Relaxed structures: Ti2SiGe

Biaxial strain was applied to Ti2SiGe in the (001) plane. Positive strain is tensile. Indices refer to the conventional cell of the ordered crystal (C2/m). The atoms and the rest of the lattice relaxed, so that the only stress is the imposed one.

Ti2SiGe (C2/m), -1.2% biaxial strain in the (001) plane, relaxed in PBEsol (VASP):
{"group": "C2/m", "cell": {"a": 8.285, "b": 3.584, "c": 4.419, "beta": 115.64}, "sites": [["Ge", "2c", 0, 0, 0.5], ["Si", "2b", 0, 0.5, 0], ["Ti", "4i", 0.2463, 0, 0.2453]]}

Ti2SiGe (C2/m), -2.4% biaxial strain in the (001) plane, relaxed in PBEsol (VASP):
{"group": "C2/m", "cell": {"a": 8.184, "b": 3.54, "c": 4.459, "beta": 114.81}, "sites": [["Ge", "2c", 0, 0, 0.5], ["Si", "2b", 0, 0.5, 0], ["Ti", "4i", 0.2464, 0, 0.2454]]}

Ti2SiGe (C2/m), -3.6% biaxial strain in the (001) plane, relaxed in PBEsol (VASP):
{"group": "C2/m", "cell": {"a": 8.084, "b": 3.497, "c": 4.502, "beta": 114.04}, "sites": [["Ge", "2c", 0, 0, 0.5], ["Si", "2b", 0, 0.5, 0], ["Ti", "4i", 0.2466, 0, 0.2454]]}

Ti2SiGe (C2/m), -3.6% biaxial strain in the (001) plane, other dimensions held, relaxed in PBEsol (VASP):
{"group": "C2/m", "cell": {"a": 8.084, "b": 3.497, "c": 4.351, "beta": 115.74}, "sites": [["Ge", "2b", 0, 0.5, 0], ["Si", "2c", 0, 0, 0.5], ["Ti", "4i", 0.2462, 0.5, 0.7454]]}
